Orthorhombic CdCoO2 from first principles

CdCoO2 was built from CdZnO2 (P4/mmm; itself made from ZnO by substitution) by replacing Zn by Co.

How was it computed?
PBE: plane-wave DFT (VASP), gave the structure
SevenNet-l3i5: machine-learned potential, relaxed for itself

Computing times, on virtual CPUs of a shared server
Method | k-points | One run
PBE (VASP) | 12×7×7 | 86 s on 16 CPUs
SCAN (VASP) | 12×7×7 | 12 min on 2 CPUs
SevenNet-l3i5 | n/a | under 1 s on 1 CPU
One run is the wall time to compute the 8-atom cell from scratch, at fixed geometry with those k-points, plus any analysis of its bands, orbitals and charges, which differs between methods.

A machine-learned potential finds that this structure, once disturbed, distorts and gains at least 55 meV per atom. The relaxed crystal lies within 0.1 Å of the higher symmetry P4/mmm. In a test of crystals so near a higher symmetry, about one in twenty had stopped over 1 meV per atom short of its minimum. The density of states is a broadened average over interpolated bands, and can be 20% or more from the value at the Fermi level itself. PBE often misses the gap of magnetic compounds like this one. Bulk CdCoO2 was computed with one antiparallel order, which can lower its symmetry. At its relaxed geometry under PBE, the parallel order ends about 150 meV per magnetic atom higher, and no other order was tried. The k-mesh alone can make changes of about 3% in the density of states, so its trend here is hardly resolved.

Where are the atoms?
The crystal is orthorhombic (Pmmm). Its 8-atom cell in POSCAR format:
CdCoO2
1.0
-3.2657 0 0
0 -3.2189 -4.5378
0 -3.2189 4.5378
O Co Cd
4 2 2
Direct
0 0.75 0.25
0.5 0.75 0.75
0 0.25 0.75
0.5 0.25 0.25
0.5 0.5 0
0.5 0 0.5
0 0 0
0 0.5 0.5

What does the calculation predict?
Property | Method and value
Formation energy (eV/atom) | PBE gives −0.637
Volume per atom (Å³) | PBE gives 11.93, SevenNet-l3i5 gives 12.03
Density of states within 0.4 eV of E_F (states/eV per atom) | PBE gives 0.49

It has no band gap in PBE, and the states at the Fermi level are mainly Co d. In Quantum ESPRESSO, PBE gives a density of states within 0.4 eV of E_F of 0.73 states/eV per atom. PBEsol in the program GPAW disagrees on the density of states within 0.4 eV of E_F, giving 0.90 states/eV per atom. Local-orbital vdW-DF-C09 in the program SIESTA disagrees on the density of states within 0.4 eV of E_F, giving 0.87 states/eV per atom.

What is known of its stability?
At 0 K, SevenNet-l3i5 finds it unstable, with imaginary vibration at the zone centre (down to 264i cm⁻¹).